Relaxed structures: MgCr5Se8

In MgCr5Se8, one Cr atom in 10 (4-fold site) was replaced by V or Mo. All runs used one cell of 28 atoms, in which the atoms and the lattice relaxed.

MgCr5Se8 (I-4m2), spin-polarized, relaxed in SOGGA (VASP):
{"group": "I-4m2", "cell": {"a": 7.418, "c": 10.481}, "sites": [["Cr", "2d", 0, 0.5, 0.75], ["Cr", "8i", 0, 0.2498, 0.3751], ["Mg", "2a", 0, 0, 0], ["Se", "8i", 0, 0.2305, 0.6155], ["Se", "8i", 0, 0.2766, 0.1381]]}

MgCr5Se8 (I-4m2), spin-polarized, relaxed in r2SCAN (VASP):
{"group": "I-4m2", "cell": {"a": 7.531, "c": 10.666}, "sites": [["Cr", "2d", 0, 0.5, 0.75], ["Cr", "8i", 0, 0.2503, 0.3748], ["Mg", "2a", 0, 0, 0], ["Se", "8i", 0, 0.2307, 0.6148], ["Se", "8i", 0, 0.274, 0.1372]]}

V substituting for Cr (4-fold site) in MgCr5Se8 (I-4m2), 1 in 10, spin-polarized, relaxed in PBEsol (VASP):
{"group": "P-4m2", "cell": {"a": 7.447, "c": 10.531}, "sites": [["Cr", "1a", 0, 0, 0], ["Cr", "4j", 0, 0.2493, 0.6247], ["Cr", "4k", 0.2496, 0.5, 0.8748], ["Mg", "2g", 0, 0.5, 0.2478], ["Se", "4j", 0, 0.2238, 0.3875], ["Se", "4j", 0, 0.2698, 0.8642], ["Se", "4k", 0.2327, 0.5, 0.6329], ["Se", "4k", 0.2763, 0.5, 0.1112], ["V", "1c", 0.5, 0.5, 0.5]]}

V substituting for Cr (4-fold site) in MgCr5Se8 (I-4m2), 1 in 10, spin-polarized, relaxed in SOGGA (VASP):
{"group": "P-4m2", "cell": {"a": 7.417, "c": 10.494}, "sites": [["Cr", "1a", 0, 0, 0], ["Cr", "4j", 0, 0.2496, 0.6248], ["Cr", "4k", 0.2495, 0.5, 0.8747], ["Mg", "2g", 0, 0.5, 0.248], ["Se", "4j", 0, 0.2236, 0.3877], ["Se", "4j", 0, 0.2697, 0.8642], ["Se", "4k", 0.2327, 0.5, 0.6331], ["Se", "4k", 0.2765, 0.5, 0.1111], ["V", "1c", 0.5, 0.5, 0.5]]}

V substituting for Cr (4-fold site) in MgCr5Se8 (I-4m2), 1 in 10, spin-polarized, relaxed in r2SCAN (VASP):
{"group": "P-4m2", "cell": {"a": 7.54, "c": 10.665}, "sites": [["Cr", "1a", 0, 0, 0], ["Cr", "4j", 0, 0.2482, 0.6243], ["Cr", "4k", 0.2498, 0.5, 0.8749], ["Mg", "2g", 0, 0.5, 0.2467], ["Se", "4j", 0, 0.2257, 0.386], ["Se", "4j", 0, 0.2706, 0.8631], ["Se", "4k", 0.2326, 0.5, 0.6324], ["Se", "4k", 0.2739, 0.5, 0.1118], ["V", "1c", 0.5, 0.5, 0.5]]}

Mo substituting for Cr (4-fold site) in MgCr5Se8 (I-4m2), 1 in 10, spin-polarized, relaxed in PBEsol (VASP):
{"group": "P-4m2", "cell": {"a": 7.485, "c": 10.515}, "sites": [["Cr", "1a", 0, 0, 0], ["Cr", "4j", 0, 0.2461, 0.6252], ["Cr", "4k", 0.2492, 0.5, 0.8763], ["Mg", "2g", 0, 0.5, 0.2475], ["Mo", "1c", 0.5, 0.5, 0.5], ["Se", "4j", 0, 0.2245, 0.3874], ["Se", "4j", 0, 0.2714, 0.8649], ["Se", "4k", 0.2296, 0.5, 0.6322], ["Se", "4k", 0.2778, 0.5, 0.1128]]}

Mo substituting for Cr (4-fold site) in MgCr5Se8 (I-4m2), 1 in 10, spin-polarized, relaxed in SOGGA (VASP):
{"group": "P-4m2", "cell": {"a": 7.464, "c": 10.446}, "sites": [["Cr", "1a", 0, 0, 0], ["Cr", "4j", 0, 0.2463, 0.6253], ["Cr", "4k", 0.2491, 0.5, 0.8761], ["Mg", "2g", 0, 0.5, 0.2475], ["Mo", "1c", 0.5, 0.5, 0.5], ["Se", "4j", 0, 0.2239, 0.3871], ["Se", "4j", 0, 0.2719, 0.8655], ["Se", "4k", 0.2284, 0.5, 0.6315], ["Se", "4k", 0.2785, 0.5, 0.1131]]}

Mo substituting for Cr (4-fold site) in MgCr5Se8 (I-4m2), 1 in 10, spin-polarized, relaxed in r2SCAN (VASP) (doubtful: the cells may differ in a second way, such as a distortion that only some of them made, so their differences needn't come from the stated change):
{"group": "P-4m2", "cell": {"a": 7.641, "c": 10.458}, "sites": [["Cr", "1a", 0, 0, 0], ["Cr", "4j", 0, 0.2457, 0.6248], ["Cr", "4k", 0.25, 0.5, 0.8755], ["Mg", "2g", 0, 0.5, 0.2474], ["Mo", "1c", 0.5, 0.5, 0.5], ["Se", "4j", 0, 0.2234, 0.3829], ["Se", "4j", 0, 0.2759, 0.8683], ["Se", "4k", 0.2241, 0.5, 0.6267], ["Se", "4k", 0.2779, 0.5, 0.1162]]}
